Magnetic moments of Eu2Ni3Al5 (Ibam)

The starting structure is that of Y2Co3Ge5 (C2/c), with Y replaced by Eu, Ge replaced by Al, and Co replaced by Ni.

VASP relaxed the atoms and the lattice in PBE+U, with PBE PAW potentials (Al, Ni_pv, Eu), a 520 eV cutoff, Gaussian smearing of 0.1 eV, U = 6 eV on Eu f and 5×5×5 k-points along the computed cell's own vectors. The spins are collinear and spin–orbit coupling is left out, so no moment has an orbital part. An atom's moment is the part within a sphere round it, so the atoms' moments needn't add up to the cell's. In a test, a search of spin orders like the one below ended with antiparallel spins for three in four known antiferromagnets, and with parallel ones for seven in eight ferromagnets.

Computing times, on virtual CPUs of a shared Intel Xeon server
Method | k-points | Work | Runs | Total CPU time
PBE+U (VASP) | 5×5×5 | 1 cell of 20 atoms, relaxed | 7 | 58 h
A total includes any relaxation, mostly from another method's geometry, and further runs for band edges, spin states, other properties or references, whose cells and meshes can differ.

The PBE+U formation energy is against the pure elements, each relaxed by the same method, and has no fitted corrections. In a test on known compounds, such values lay typically 0.05 eV per atom from measured enthalpies, and over 0.18 in one case of ten. It doesn't show whether the crystal is stable against other compounds.

The crystal is orthorhombic (Ibam). Its 20-atom cell in extended XYZ format, in Å:
20
Lattice="5.8479 -6.2343 0.1322 5.8479 6.2343 0.1322 -2.8238 0 4.8749" pbc="T T T"
Al 8.78 1.023 1.831
Al 1.504 1.023 0.871
Al 0.092 -1.023 3.309
Al 7.368 -1.023 4.268
Al 5.142 3.631 1.351
Al 3.73 -3.631 3.788
Al 5.142 0 1.351
Al 3.73 0 3.788
Al 5.142 -3.631 1.351
Al 3.73 3.631 3.788
Ni 6.676 1.782 0.612
Ni 3.608 1.782 2.09
Ni 2.196 -1.782 4.527
Ni 5.264 -1.782 3.049
Ni -0.706 0 1.219
Ni -2.118 0 3.656
Eu 2.478 -1.841 1.435
Eu 7.806 -1.841 1.267
Eu 6.395 1.841 3.704
Eu 1.066 1.841 3.873

Spin moments in μB, in the same order of atoms:
PBE+U: 0.00 0.00 0.00 0.00 0.00 0.00 0.00 0.00 0.00 0.00 0.02 0.02 −0.02 −0.02 0.00 0.00 6.69 6.69 −6.69 −6.69

Net spin moment of the 20-atom cell: PBE+U gives 0.00 μB
Formation energy: PBE+U gives −0.391 eV/atom
Volume: PBE+U gives 18.01 Å³ per atom

In PBE+U the state given has antiparallel spins that cancel, and no gap or one of under 0.1 eV. Its spins started with sizes of 7 μB on Eu. The crystal was first relaxed from a start with the spin of Eu opposed to those of the 3d metals, and two other patterns of signs were then tried at that geometry. The lower lay 2 meV per atom of Eu below the first state, so it was relaxed in its turn and is the one given. The first had parallel spins, with a net moment of 28.47 μB for this cell. So small a difference leaves the true order open. The relaxation kept the symmetry of the atoms and their starting spins. Any distortions of under 0.02 Å were then averaged out. The crystal started in the space group C2/c and ended in Ibam. That change may belong to this one state at 0 K, and need not be seen in a sample.